Relaxed structures: BaNbO3

In BaNbO3, every Ba atom was replaced by Sr or La. Each began in the structure of BaNbO3, and the atoms and the lattice relaxed within its symmetry.

BaNbO3 (Pm-3m), relaxed in vdW-DF-cx (VASP):
{"group": "Pm-3m", "cell": {"a": 4.107}, "sites": [["Ba", "1a", 0, 0, 0], ["Nb", "1b", 0.5, 0.5, 0.5], ["O", "3c", 0, 0.5, 0.5]]}

LaNbO3 (Pm-3m), unstable to distortion according to a learned potential, relaxed in PBEsol (GPAW):
{"group": "Pm-3m", "cell": {"a": 4.016}, "sites": [["La", "1a", 0, 0, 0], ["Nb", "1b", 0.5, 0.5, 0.5], ["O", "3c", 0, 0.5, 0.5]]}

LaNbO3 (Pm-3m), unstable to distortion according to a learned potential, relaxed in vdW-DF-cx (VASP):
{"group": "Pm-3m", "cell": {"a": 4.059}, "sites": [["La", "1a", 0, 0, 0], ["Nb", "1b", 0.5, 0.5, 0.5], ["O", "3c", 0, 0.5, 0.5]]}

SrNbO3 (Pm-3m), held on the lattice of BaNbO3, relaxed in r2SCAN (VASP):
{"group": "Pm-3m", "cell": {"a": 4.099}, "sites": [["Nb", "1b", 0.5, 0.5, 0.5], ["O", "3c", 0, 0.5, 0.5], ["Sr", "1a", 0, 0, 0]]}

SrNbO3 (Pm-3m), held on the lattice of BaNbO3, relaxed in PBEsol (GPAW):
{"group": "Pm-3m", "cell": {"a": 4.073}, "sites": [["Nb", "1b", 0.5, 0.5, 0.5], ["O", "3c", 0, 0.5, 0.5], ["Sr", "1a", 0, 0, 0]]}
